Crystal record: TiTaNb3 (C2/m)

The starting structure is a calculated one from the Alexandria database (agm005738060).

The geometry is from r2SCAN (our DFT code, 500 eV cutoff) under symmetry constraints. Single-point runs followed with the hybrid HSE06 (our DFT code). Values from PBEsol (our DFT code) follow a separate relaxation.

Computing times, on virtual CPUs of a shared AMD EPYC server
Method | k-points | One run
r2SCAN (our DFT code) | 7×6×7 | 91 s on 1 CPU
r2SCAN (VASP) | 7×6×7 | not given
PBEsol (our DFT code) | 7×6×7 | 2 min on 1 CPU
r2SCAN+SOC (our DFT code) | 7×6×7 | 3.4 min on 4 CPUs
TM (VASP) | 7×6×7 | not given
HSE06 (our DFT code) | 7×6×7 | 1.8 min on 8 CPUs
One run is the wall time to compute the 10-atom cell from scratch, at fixed geometry with those k-points, plus any analysis of its bands, orbitals and charges, which differs between methods.

HSE06 tends to make a metal's bands too wide and its moments too large, so a GGA is often nearer to measurement. The density of states is a broadened average over interpolated bands, and can be 20% or more from the value at the Fermi level itself.

The crystal is monoclinic (C2/m). Its primitive cell in JSON:
{"lattice_angstrom": [[0.0, 4.6163, 0.0], [1.5888, 0.0, -5.5445], [-6.9668, -2.3082, -0.0003]], "species": ["Ti", "Ti", "Nb", "Nb", "Nb", "Nb", "Nb", "Nb", "Ta", "Ta"], "fractional": [[0.8981, 0.843, 0.7963], [0.1019, 0.157, 0.2037], [0.9013, 0.3489, 0.8026], [0.0987, 0.6511, 0.1974], [0.7047, 0.0521, 0.4093], [0.2953, 0.9479, 0.5907], [0.5068, 0.7582, 0.0135], [0.4932, 0.2418, 0.9865], [0.6954, 0.5397, 0.3909], [0.3046, 0.4603, 0.6091]]}

Property | r2SCAN | HSE06 | PBEsol
Formation energy (eV/atom) | 0.011 | n/a | 0.008
Volume per atom (Å³) | 17.83 | n/a | 17.33
Bulk modulus (GPa) | n/a | n/a | 172
Density of states at E_F (states/eV per atom) | 1.43 | 1.13 | 1.52
Shear modulus (GPa) | n/a | n/a | 41

It has no band gap in r2SCAN, and the states at the Fermi level are mainly Nb d and Ti d. It has none in HSE06 either. The machine-learned potential MACE-MPA-0 disagrees on the shear modulus, giving 25 GPa.

At 0 K, PBEsol finds no imaginary vibration at the zone centre.